Relaxed structures: Li2InGaSe2Te2

In Li2InGaSe2Te2, every In atom was replaced by Al, Sc or Tl. Each began in the structure of Li2InGaSe2Te2, and the atoms and the lattice relaxed within its symmetry.

Li2InGaSe2Te2 (P1), relaxed in PBEsol (GPAW):
16
Lattice="4.2241 -5.9994 0.0478 4.2304 6.0034 0.0643 -0.2279 0.012 8.6505" pbc="T T T"
Li 8.35 -0.023 0.156
Te 2.149 1.539 0.22
Li 2.241 -2.633 2.076
Ga 6.203 -2.698 2.214
Se 4.333 -1.291 2.209
Se 4.109 4.516 2.257
Te 2.101 1.566 4.27
Te 6.035 1.75 4.331
Li 4.204 -0.23 4.386
In 8.177 0.045 4.391
Ga 2.034 -2.996 6.539
Se 3.924 -1.399 6.538
Se 4.151 4.563 6.548
In 6.08 -2.863 6.663
Li 4.11 -0.099 8.691
Te 6.067 1.681 8.725

Li2AlGaSe2Te2 (P1), relaxed in PBEsol (GPAW):
16
Lattice="4.2018 -5.9236 0.0349 4.1297 5.8719 0.0714 -0.2281 0.0274 8.4986" pbc="T T T"
Li 8.265 -0.092 0.11
Te 2.14 1.619 0.077
Te 6.21 1.603 0.164
Li 2.159 -2.551 2.114
Ga 6.098 -2.677 2.179
Se 4.244 -1.257 2.15
Se 4.002 4.522 2.346
Li 4.06 -0.206 4.304
Te 1.929 1.512 4.284
Te 6.04 1.562 4.257
Al 8.048 -0.067 4.365
Se 3.97 4.421 6.324
Ga 2.126 -3.038 6.428
Se 4.034 -1.46 6.395
Al 6.034 -2.794 6.468
Li 4.019 -0.096 8.484
